Relaxed structures: CuS

One point defect at a time was put into CuS: Cu vacancy (4-fold site); Cu vacancy (3-fold site). The perfect cell has 36 atoms. Its lattice was held, and the atoms relaxed.

A neutral Cu vacancy (4-fold site) in CuS (P63/mmc), 36-atom cell, relaxed in r2SCAN (VASP):
{"group": "P31m", "cell": {"a": 6.532, "c": 16.332}, "sites": [["Cu", "1a", 0, 0, 0.1096], ["Cu", "1a", 0, 0, 0.7448], ["Cu", "2b", "1/3", "2/3", 0.1066], ["Cu", "2b", "1/3", "2/3", 0.3953], ["Cu", "2b", "1/3", "2/3", 0.7478], ["Cu", "3c", 0, 0.3293, 0.6064], ["Cu", "3c", 0, 0.3315, 0.2558], ["Cu", "3c", 0, 0.3327, 0.893], ["S", "1a", 0, 0, 0.248], ["S", "2b", "1/3", "2/3", 0.2497], ["S", "3c", 0, 0.3332, 0.7498], ["S", "3c", 0, 0.6622, 0.4361], ["S", "3c", 0, 0.6625, 0.5619], ["S", "3c", 0, 0.6661, 0.9356], ["S", "3c", 0, 0.668, 0.0636]]}

A neutral Cu vacancy (4-fold site) in CuS (P63/mmc), 36-atom cell, relaxed in PBEsol (GPAW):
{"group": "P31m", "cell": {"a": 6.504, "c": 16.225}, "sites": [["Cu", "1a", 0, 0, 0.111], ["Cu", "1a", 0, 0, 0.7263], ["Cu", "2b", "1/3", "2/3", 0.1062], ["Cu", "2b", "1/3", "2/3", 0.3932], ["Cu", "2b", "1/3", "2/3", 0.7379], ["Cu", "3c", 0, 0.3279, 0.6083], ["Cu", "3c", 0, 0.3323, 0.2657], ["Cu", "3c", 0, 0.3332, 0.8937], ["S", "1a", 0, 0, 0.2499], ["S", "2b", "1/3", "2/3", 0.2482], ["S", "3c", 0, 0.3316, 0.7517], ["S", "3c", 0, 0.6614, 0.5624], ["S", "3c", 0, 0.6639, 0.4347], ["S", "3c", 0, 0.6664, 0.9351], ["S", "3c", 0, 0.6686, 0.0649]]}

A neutral Cu vacancy (3-fold site) in CuS (P63/mmc), 36-atom cell, relaxed in r2SCAN (VASP):
{"group": "P-62m", "cell": {"a": 6.532, "c": 16.332}, "sites": [["Cu", "2c", "1/3", "2/3", 0], ["Cu", "2e", 0, 0, 0.3563], ["Cu", "3g", 0, 0.6666, 0.5], ["Cu", "4h", "1/3", "2/3", 0.3562], ["Cu", "6i", 0, 0.669, 0.1394], ["S", "1b", 0, 0, 0.5], ["S", "2d", "1/3", "2/3", 0.5], ["S", "3f", 0, 0.6741, 0], ["S", "6i", 0, 0.3333, 0.3129], ["S", "6i", 0, 0.334, 0.1848]]}

A neutral Cu vacancy (3-fold site) in CuS (P63/mmc), 36-atom cell, relaxed in PBEsol (GPAW):
{"group": "P-62m", "cell": {"a": 6.504, "c": 16.225}, "sites": [["Cu", "2c", "1/3", "2/3", 0], ["Cu", "2e", 0, 0, 0.3567], ["Cu", "3g", 0, 0.6666, 0.5], ["Cu", "4h", "1/3", "2/3", 0.3566], ["Cu", "6i", 0, 0.6675, 0.1396], ["S", "1b", 0, 0, 0.5], ["S", "2d", "1/3", "2/3", 0.5], ["S", "3f", 0, 0.6786, 0], ["S", "6i", 0, 0.3332, 0.3138], ["S", "6i", 0, 0.3336, 0.184]]}
